Relaxed structures: In4Al3As2Sb5

In In4Al3As2Sb5, every As atom was replaced by N or P. Each began in the structure of In4Al3As2Sb5, and the atoms and the lattice relaxed within its symmetry.

In4Al3As2Sb5 (R3m), relaxed in PBEsol:
{"group": "R3m", "cell": {"a": 4.407, "c": 75.767}, "sites": [["Al", "3a", 0, 0, 0.1406], ["Al", "3a", 0, 0, 0.4328], ["Al", "3a", 0, 0, 0.8539], ["As", "3a", 0, 0, 0.1079], ["As", "3a", 0, 0, 0.9645], ["In", "3a", 0, 0, 0.287], ["In", "3a", 0, 0, 0.569], ["In", "3a", 0, 0, 0.717], ["In", "3a", 0, 0, 0.9992], ["Sb", "3a", 0, 0, 0.2498], ["Sb", "3a", 0, 0, 0.3977], ["Sb", "3a", 0, 0, 0.5319], ["Sb", "3a", 0, 0, 0.68], ["Sb", "3a", 0, 0, 0.8187]]}

In4Al3As2Sb5 (R3m), relaxed in r2SCAN+rVV10:
{"group": "R3m", "cell": {"a": 4.407, "c": 75.828}, "sites": [["Al", "3a", 0, 0, 0.146], ["Al", "3a", 0, 0, 0.5674], ["Al", "3a", 0, 0, 0.8594], ["As", "3a", 0, 0, 0.0354], ["As", "3a", 0, 0, 0.892], ["In", "3a", 0, 0, 0.0008], ["In", "3a", 0, 0, 0.2831], ["In", "3a", 0, 0, 0.431], ["In", "3a", 0, 0, 0.713], ["Sb", "3a", 0, 0, 0.1812], ["Sb", "3a", 0, 0, 0.32], ["Sb", "3a", 0, 0, 0.4681], ["Sb", "3a", 0, 0, 0.6024], ["Sb", "3a", 0, 0, 0.7502]]}

In4Al3As2Sb5 (R3m), relaxed in r2SCAN0+SOC:
{"group": "R3m", "cell": {"a": 4.393, "c": 75.611}, "sites": [["Al", "3a", 0, 0, 0.146], ["Al", "3a", 0, 0, 0.5676], ["Al", "3a", 0, 0, 0.8594], ["As", "3a", 0, 0, 0.0354], ["As", "3a", 0, 0, 0.892], ["In", "3a", 0, 0, 0.0007], ["In", "3a", 0, 0, 0.2832], ["In", "3a", 0, 0, 0.4309], ["In", "3a", 0, 0, 0.7131], ["Sb", "3a", 0, 0, 0.1812], ["Sb", "3a", 0, 0, 0.3201], ["Sb", "3a", 0, 0, 0.468], ["Sb", "3a", 0, 0, 0.6025], ["Sb", "3a", 0, 0, 0.7502]]}

In4Al3As2Sb5 (R3m), relaxed in HSE06:
{"group": "R3m", "cell": {"a": 4.421, "c": 76.019}, "sites": [["Al", "3a", 0, 0, 0.1461], ["Al", "3a", 0, 0, 0.5674], ["Al", "3a", 0, 0, 0.8594], ["As", "3a", 0, 0, 0.0354], ["As", "3a", 0, 0, 0.8919], ["In", "3a", 0, 0, 0.0007], ["In", "3a", 0, 0, 0.2831], ["In", "3a", 0, 0, 0.431], ["In", "3a", 0, 0, 0.7131], ["Sb", "3a", 0, 0, 0.1812], ["Sb", "3a", 0, 0, 0.32], ["Sb", "3a", 0, 0, 0.4681], ["Sb", "3a", 0, 0, 0.6024], ["Sb", "3a", 0, 0, 0.7503]]}

In4Al3N2Sb5 (R3m), unstable to distortion according to a learned potential, relaxed in PBEsol:
{"group": "R3m", "cell": {"a": 4.143, "c": 73.929}, "sites": [["Al", "3a", 0, 0, 0.1491], ["Al", "3a", 0, 0, 0.5628], ["Al", "3a", 0, 0, 0.8664], ["In", "3a", 0, 0, 0.0056], ["In", "3a", 0, 0, 0.2832], ["In", "3a", 0, 0, 0.4309], ["In", "3a", 0, 0, 0.707], ["N", "3a", 0, 0, 0.0345], ["N", "3a", 0, 0, 0.8916], ["Sb", "3a", 0, 0, 0.1847], ["Sb", "3a", 0, 0, 0.3206], ["Sb", "3a", 0, 0, 0.4685], ["Sb", "3a", 0, 0, 0.599], ["Sb", "3a", 0, 0, 0.7461]]}

In4Al3N2Sb5 (R3m), unstable to distortion according to a learned potential, relaxed in HSE06:
{"group": "R3m", "cell": {"a": 4.188, "c": 73.268}, "sites": [["Al", "3a", 0, 0, 0.1488], ["Al", "3a", 0, 0, 0.563], ["Al", "3a", 0, 0, 0.8659], ["In", "3a", 0, 0, 0.0053], ["In", "3a", 0, 0, 0.2829], ["In", "3a", 0, 0, 0.4306], ["In", "3a", 0, 0, 0.7078], ["N", "3a", 0, 0, 0.0344], ["N", "3a", 0, 0, 0.8912], ["Sb", "3a", 0, 0, 0.1849], ["Sb", "3a", 0, 0, 0.3207], ["Sb", "3a", 0, 0, 0.4687], ["Sb", "3a", 0, 0, 0.5993], ["Sb", "3a", 0, 0, 0.7466]]}

In4Al3P2Sb5 (R3m), relaxed in PBEsol:
{"group": "R3m", "cell": {"a": 4.362, "c": 75.174}, "sites": [["Al", "3a", 0, 0, 0.1465], ["Al", "3a", 0, 0, 0.5665], ["Al", "3a", 0, 0, 0.8605], ["In", "3a", 0, 0, 0.0016], ["In", "3a", 0, 0, 0.2831], ["In", "3a", 0, 0, 0.4308], ["In", "3a", 0, 0, 0.712], ["P", "3a", 0, 0, 0.0354], ["P", "3a", 0, 0, 0.8921], ["Sb", "3a", 0, 0, 0.1819], ["Sb", "3a", 0, 0, 0.3202], ["Sb", "3a", 0, 0, 0.4681], ["Sb", "3a", 0, 0, 0.6018], ["Sb", "3a", 0, 0, 0.7494]]}

In4Al3P2Sb5 (R3m), relaxed in r2SCAN+rVV10:
{"group": "R3m", "cell": {"a": 4.364, "c": 75.262}, "sites": [["Al", "3a", 0, 0, 0.1464], ["Al", "3a", 0, 0, 0.5667], ["Al", "3a", 0, 0, 0.8604], ["In", "3a", 0, 0, 0.0016], ["In", "3a", 0, 0, 0.2832], ["In", "3a", 0, 0, 0.4308], ["In", "3a", 0, 0, 0.7121], ["P", "3a", 0, 0, 0.0354], ["P", "3a", 0, 0, 0.892], ["Sb", "3a", 0, 0, 0.1818], ["Sb", "3a", 0, 0, 0.3203], ["Sb", "3a", 0, 0, 0.4681], ["Sb", "3a", 0, 0, 0.6019], ["Sb", "3a", 0, 0, 0.7495]]}

In4Al3P2Sb5 (R3m), relaxed in r2SCAN0+SOC:
{"group": "R3m", "cell": {"a": 4.352, "c": 75.026}, "sites": [["Al", "3a", 0, 0, 0.1396], ["Al", "3a", 0, 0, 0.433], ["Al", "3a", 0, 0, 0.8537], ["In", "3a", 0, 0, 0.2879], ["In", "3a", 0, 0, 0.5694], ["In", "3a", 0, 0, 0.7167], ["In", "3a", 0, 0, 0.9986], ["P", "3a", 0, 0, 0.108], ["P", "3a", 0, 0, 0.9647], ["Sb", "3a", 0, 0, 0.2505], ["Sb", "3a", 0, 0, 0.3978], ["Sb", "3a", 0, 0, 0.532], ["Sb", "3a", 0, 0, 0.6797], ["Sb", "3a", 0, 0, 0.8183]]}

In4Al3P2Sb5 (R3m), relaxed in HSE06:
{"group": "R3m", "cell": {"a": 4.377, "c": 75.401}, "sites": [["Al", "3a", 0, 0, 0.1464], ["Al", "3a", 0, 0, 0.5667], ["Al", "3a", 0, 0, 0.8604], ["In", "3a", 0, 0, 0.0015], ["In", "3a", 0, 0, 0.2831], ["In", "3a", 0, 0, 0.4308], ["In", "3a", 0, 0, 0.7121], ["P", "3a", 0, 0, 0.0353], ["P", "3a", 0, 0, 0.8919], ["Sb", "3a", 0, 0, 0.1819], ["Sb", "3a", 0, 0, 0.3202], ["Sb", "3a", 0, 0, 0.4682], ["Sb", "3a", 0, 0, 0.6019], ["Sb", "3a", 0, 0, 0.7496]]}

In4Al3P2Sb5 (R3m), held on the lattice of In4Al3As2Sb5, relaxed in r2SCAN:
{"group": "R3m", "cell": {"a": 4.426, "c": 76.106}, "sites": [["Al", "3a", 0, 0, 0.1396], ["Al", "3a", 0, 0, 0.4332], ["Al", "3a", 0, 0, 0.8536], ["In", "3a", 0, 0, 0.2879], ["In", "3a", 0, 0, 0.5693], ["In", "3a", 0, 0, 0.7169], ["In", "3a", 0, 0, 0.9986], ["P", "3a", 0, 0, 0.1082], ["P", "3a", 0, 0, 0.9647], ["Sb", "3a", 0, 0, 0.2504], ["Sb", "3a", 0, 0, 0.398], ["Sb", "3a", 0, 0, 0.5318], ["Sb", "3a", 0, 0, 0.6797], ["Sb", "3a", 0, 0, 0.8181]]}

In4Al3P2Sb5 (R3m), held on the lattice of In4Al3As2Sb5, relaxed in PBEsol:
{"group": "R3m", "cell": {"a": 4.408, "c": 75.748}, "sites": [["Al", "3a", 0, 0, 0.1395], ["Al", "3a", 0, 0, 0.4334], ["Al", "3a", 0, 0, 0.8536], ["In", "3a", 0, 0, 0.288], ["In", "3a", 0, 0, 0.5693], ["In", "3a", 0, 0, 0.7169], ["In", "3a", 0, 0, 0.9985], ["P", "3a", 0, 0, 0.108], ["P", "3a", 0, 0, 0.9647], ["Sb", "3a", 0, 0, 0.2505], ["Sb", "3a", 0, 0, 0.398], ["Sb", "3a", 0, 0, 0.5319], ["Sb", "3a", 0, 0, 0.6797], ["Sb", "3a", 0, 0, 0.8181]]}

In4Al3P2Sb5 (R3m), held on the lattice of In4Al3As2Sb5, relaxed in HSE06:
{"group": "R3m", "cell": {"a": 4.422, "c": 76.002}, "sites": [["Al", "3a", 0, 0, 0.1464], ["Al", "3a", 0, 0, 0.5668], ["Al", "3a", 0, 0, 0.8604], ["In", "3a", 0, 0, 0.0014], ["In", "3a", 0, 0, 0.2831], ["In", "3a", 0, 0, 0.4307], ["In", "3a", 0, 0, 0.7121], ["P", "3a", 0, 0, 0.0352], ["P", "3a", 0, 0, 0.8919], ["Sb", "3a", 0, 0, 0.1819], ["Sb", "3a", 0, 0, 0.3203], ["Sb", "3a", 0, 0, 0.4681], ["Sb", "3a", 0, 0, 0.6021], ["Sb", "3a", 0, 0, 0.7496]]}
